Computed properties of Pd3Au2AgSn6 (R-3)

This crystal was built from Ni3Au2AgSn6 (R-3; itself made from NiAuSn2 by substitution) by replacing Ni by Pd.

How was it computed?
Structure relaxed by r2SCAN in our DFT code. Relaxed separately: the hybrid HSE06 (our DFT code) and PBEsol (our DFT code).

Computing times, on virtual CPUs of a shared AMD EPYC server
Method | k-points | One run
r2SCAN (our DFT code) | 6×6×6 | 1.9 min on 1 CPU
PBEsol (our DFT code) | 6×6×6 | 68 s on 1 CPU
r2SCAN (our DFT code, second run) | 6×6×6 | 80 s on 1 CPU
HSE06 (our DFT code) | 6×6×6 | 55 s on 12 CPUs
One run is the wall time to compute the 12-atom cell from scratch, at fixed geometry with those k-points, plus any analysis of its bands, orbitals and charges, which differs between methods.

r2SCAN: This metal's shear constants change too much with the k-mesh or smearing to give. HSE06 tends to make a metal's bands too wide and its moments too large, so a GGA is often nearer to measurement. The density of states is a broadened average over interpolated bands, and can be 20% or more from the value at the Fermi level itself.

What does the calculation predict?
Property | Method and value
Formation energy (eV/atom) | r2SCAN gives −0.289, HSE06 gives −0.361, PBEsol gives −0.358
Volume per atom (Å³) | r2SCAN gives 21.36, HSE06 gives 21.30, PBEsol gives 20.92
Bulk modulus (GPa) | r2SCAN gives 98, PBEsol gives 103
Density of states within 0.4 eV of E_F (states/eV per atom) | r2SCAN gives 0.36, HSE06 gives 0.31, PBEsol gives 0.39
Highest phonon at Γ (cm⁻¹) | PBEsol gives 197

It has no band gap in r2SCAN. It has none in HSE06 either. BEEF-vdW in the program VASP disagrees on the volume per atom, giving 22.86 Å³.

What is known of its stability?
At 0 K, PBEsol finds no imaginary vibration at the zone centre.

Where are the atoms?
{"space_group": "R-3 (No. 148, hexagonal axes)", "abc_angstrom": [7.248, 7.248, 16.898], "angles": [90, 90, 120], "sites": [["Pd", "6c", 0, 0, 0.3352], ["Pd", "3a", 0, 0, 0], ["Ag", "3b", 0, 0, 0.5], ["Sn", "18f", 0.3331, 0.0019, 0.256], ["Au", "6c", 0, 0, 0.1672]]}